Crystal record: Rb4IF3 (Pm-3m)

This crystal was built from RbI (Fm-3m) by replacing 75% of the I by F in an ordered pattern.

Method
PBEsol: plane-wave DFT (Quantum ESPRESSO), gave the structure
HSE06@PBE: hybrid DFT (GPAW), at the PBEsol geometry
PET-OMAD-S: machine-learned potential, relaxed for itself
r2SCAN+D3(BJ): meta-GGA DFT (GPAW), at the PBEsol geometry

Computing times, on virtual CPUs of a shared Intel Xeon server
Method | k-points | One run
PBEsol (Quantum ESPRESSO) | 4×4×4 | not given
r2SCAN+D3(BJ) (GPAW) | 4×4×4 | 4.4 min on 2 CPUs
HSE06@PBE (GPAW) | 2×2×2 | 53 s on 2 CPUs
PET-OMAD-S | n/a | under 1 s on 1 CPU
One run is the wall time to compute the 8-atom cell from scratch, at fixed geometry with those k-points, plus any analysis of its bands, orbitals and charges, which differs between methods.

A machine-learned potential finds that this structure, once disturbed, distorts and gains at least 136 meV per atom. Spin-orbit coupling is left out of the properties listed below, though the crystal holds I. The formation energy's elemental references include the I2 molecule.

Properties
Property | Method and value
Band gap (eV) | PBEsol gives 4.27, HSE06@PBE gives 5.50, r2SCAN+D3(BJ) gives 4.88
Formation energy (eV/atom) | PBEsol gives −2.153
Volume per atom (Å³) | PBEsol gives 32.51, PET-OMAD-S gives 32.42
Bulk modulus (GPa) | PBEsol gives 16, PET-OMAD-S gives 16
Harmonic-mean electron mass (m_e) | PBEsol gives 0.467
Harmonic-mean hole mass (m_e) | PBEsol gives 1.04

In PBEsol the gap is direct in this ordered cell; the valence edge is mainly I p and F p; the conduction edge is mainly Rb s.

Stability
At 0 K, PBEsol finds it unstable, with imaginary vibration at the zone centre (down to 83i cm⁻¹).

Structure
data_Rb4IF3
_symmetry_space_group_name_H-M 'Pm-3m'
_symmetry_Int_Tables_number 221
_cell_length_a 6.383
_cell_length_b 6.383
_cell_length_c 6.383
_cell_angle_alpha 90
_cell_angle_beta 90
_cell_angle_gamma 90
loop_
_atom_site_label
_atom_site_fract_x
_atom_site_fract_y
_atom_site_fract_z
Rb1 0 0 0.5
Rb2 0.5 0.5 0.5
F1 0 0.5 0.5
I1 0 0 0